Ca3AlGa2Si2TaO14 (C2)

Ca3AlGa2Si2TaO14 was derived from Ca3Ga3Si2TaO14 (P321) by replacing 33.3% of the Ga by Al in an ordered pattern.

Method
HSE06: hybrid DFT (our DFT code), gave the structure
r2SCAN: meta-GGA DFT (our DFT code), relaxed for itself
SevenNet-0: machine-learned potential, relaxed for itself

Computing times, on virtual CPUs of a shared AMD EPYC server
Method | k-points | One run
HSE06 (our DFT code) | 2×2×3 | 1.8 min on 1 CPU
r2SCAN (our DFT code) | 3×3×4 | 90 s on 1 CPU
r2SCAN+rVV10 (VASP) | 3×3×4 | not given
PBE0 (our DFT code) | 2×2×3 | 2.1 min on 1 CPU
HSE06+BSE (VASP) | 3×3×4 | not given
SevenNet-0 | n/a | under 1 s on 1 CPU
One run is the wall time to compute the 23-atom cell from scratch, at fixed geometry with those k-points, plus any analysis of its bands, orbitals and charges, which differs between methods. Semilocal runs correct the energies, forces and stresses of HSE06 (our DFT code) and PBE0 (our DFT code) for a coarse k-mesh, and a single run's time leaves them out. The time of a method with +BSE in its name includes its semilocal bands and screening, but not the run whose gap it borrows.

The HSE06 k-mesh is coarse, which can put its gap about 0.05 eV off.

Properties
Property | HSE06 | r2SCAN | SevenNet-0
Band gap (eV) | 6.05 | 4.92 | n/a
Formation energy (eV/atom) | −2.894 | −3.040 | −2.823
Volume per atom (Å³) | 12.25 | 12.17 | 12.64
Harmonic-mean electron mass (m_e) | n/a | 0.940 | n/a

In HSE06 the gap is indirect. Local-orbital PBEsol in the program CP2K disagrees on the harmonic-mean electron mass, giving 0.651 m_e. Excitons were added by the Bethe-Salpeter equation (HSE06+BSE, in VASP), on PBEsol bands moved rigidly to the gap of HSE06. In tests, such excitons' binding energies lay up to 35% above those of published calculations. The ions are held still. In a polar crystal their screening weakens the real binding, at times severalfold if it is well under 1 eV. The equation's k-mesh and limited bands can put its refractive index 5% off, or 10% near the absorption edge. HSE06's gap is often 1 to 3 eV too narrow in a wide-gap crystal, and about 1 eV in a thin film, which puts the excitons too low by as much, and an index up to 15% too high. In HSE06+BSE, the lowest direct exciton's binding energy is 1.28 eV, the lowest bright exciton's energy is 4.84 eV and the mean refractive index at 589 nm is 1.88. The binding energy counts from the smallest direct gap, and that exciton is bright.

Stability
At 0 K, HSE06 finds no imaginary vibration at the zone centre, though SevenNet-0 finds it unstable against strain.

Structure
data_Ca3AlGa2Si2TaO14
_symmetry_space_group_name_H-M 'C2'
_symmetry_Int_Tables_number 5
_cell_length_a 14.051
_cell_length_b 8.088
_cell_length_c 4.957
_cell_angle_alpha 90
_cell_angle_beta 90.44
_cell_angle_gamma 90
loop_
_atom_site_label
_atom_site_fract_x
_atom_site_fract_y
_atom_site_fract_z
O1 0.3325 0.0002 0.2267
O2 0.1138 0.0275 0.2332
O3 0.0662 0.1592 0.7568
O4 0.4572 0.3206 0.2347
O5 0.159 0.6816 0.3106
O6 0.2603 0.415 0.3126
O7 0.0755 0.3961 0.3212
Si1 0.1657 0.498 0.4518
Ca1 0 0.5783 0
Ca2 0.2877 0.7089 0.0038
Al1 0 0.2595 0.5
Ga1 0.3725 0.3717 0.5007
Ta1 0 0.0046 0